Relaxed structures: TiTaAlC

Films of TiTaAlC with (11-20) faces were cut to different thicknesses. Each has the bulk's composition, and bare surfaces. The in-plane lattice was held at the bulk's, and all atoms relaxed.

TiTaAlC (P-3m1), relaxed in PBE:
{"group": "P-3m1", "cell": {"a": 3.082, "c": 13.858}, "sites": [["Al", "2d", "1/3", "2/3", 0.7543], ["C", "1a", 0, 0, 0], ["C", "1b", 0, 0, 0.5], ["Ta", "2d", "1/3", "2/3", 0.4094], ["Ti", "2d", "1/3", "2/3", 0.0824]]}

The (11-20) surface of TiTaAlC (P-3m1), 4.6 Å film, relaxed in PBE:
24
Lattice="13.8577 0 0 0 5.3377 0 0 0 16.0817" pbc="T T F"
C 6.929 2.669 6.5
Al 3.449 0.677 6.643
Ta 8.055 0.95 6.569
Ti 12.702 1.015 6.647
C 0 2.669 6.57
Ti 1.156 4.323 6.647
Ta 5.802 4.387 6.569
Al 10.408 4.661 6.643
C 0 0 8.041
C 6.929 0 8.041
Ti 1.171 1.771 8.041
Ta 5.674 1.776 8.041
Al 10.375 1.851 8.041
Al 3.482 3.487 8.041
Ta 8.184 3.562 8.041
Ti 12.687 3.566 8.041
Al 3.449 0.677 9.439
Ti 12.702 1.015 9.434
Ti 1.156 4.323 9.434
Al 10.408 4.661 9.439
Ta 8.055 0.95 9.513
C 0 2.669 9.512
Ta 5.802 4.387 9.513
C 6.929 2.669 9.582

The (11-20) surface of TiTaAlC (P-3m1), 6.2 Å film, relaxed in PBE:
32
Lattice="13.8577 0 0 0 5.3377 0 0 0 17.6226" pbc="T T F"
Ta 8.02 0.926 6.502
C 6.929 2.669 6.53
Ta 5.838 4.412 6.502
Ti 12.721 1.039 6.586
C 0 2.669 6.576
Ti 1.137 4.298 6.586
Al 3.43 0.627 6.899
Al 10.427 4.711 6.899
Al 10.406 1.92 7.854
Al 3.452 3.418 7.854
C 0 0 7.952
C 6.929 0 8.047
Ti 1.149 1.784 8.084
Ta 5.683 1.767 8.064
Ta 8.174 3.571 8.064
Ti 12.709 3.554 8.084
Ti 12.709 0.885 9.539
Ti 1.149 4.452 9.539
Ta 8.174 0.902 9.559
C 6.929 2.669 9.576
Ta 5.683 4.436 9.559
C 0 2.669 9.67
Al 3.452 0.749 9.769
Al 10.406 4.589 9.769
Al 10.427 2.042 10.724
Al 3.43 3.296 10.724
C 0 0 11.047
Ti 1.137 1.63 11.036
Ti 12.721 3.708 11.036
C 6.929 0 11.092
Ta 5.838 1.743 11.12
Ta 8.02 3.595 11.12

The (11-20) surface of TiTaAlC (P-3m1), 7.7 Å film, relaxed in PBE:
40
Lattice="13.8577 0 0 0 5.3377 0 0 0 19.1634" pbc="T T F"
Ta 8.048 0.935 6.524
C 6.929 2.669 6.493
Ta 5.81 4.403 6.524
Ti 12.685 1.031 6.625
C 0 2.669 6.568
Ti 1.173 4.307 6.625
Al 3.428 0.682 6.786
Al 10.429 4.656 6.786
C 0 0 7.977
C 6.929 0 8.047
Ti 1.148 1.776 8.032
Ta 5.695 1.757 8
Al 10.4 1.865 7.998
Al 3.458 3.473 7.998
Ta 8.162 3.58 8
Ti 12.71 3.562 8.032
Al 3.414 0.93 9.582
Ta 8.173 0.891 9.582
Ti 12.707 0.893 9.582
C 0 2.669 9.582
C 6.929 2.669 9.582
Ti 1.151 4.445 9.582
Ta 5.685 4.446 9.582
Al 10.443 4.407 9.582
C 6.929 0 11.116
Ti 1.148 1.776 11.131
Ti 12.71 3.562 11.131
C 0 0 11.187
Ta 5.695 1.757 11.164
Al 10.4 1.865 11.166
Al 3.458 3.473 11.166
Ta 8.162 3.58 11.164
Al 3.428 0.682 12.377
Al 10.429 4.656 12.377
Ti 12.685 1.031 12.539
Ti 1.173 4.307 12.539
Ta 8.048 0.935 12.639
C 0 2.669 12.595
Ta 5.81 4.403 12.639
C 6.929 2.669 12.67
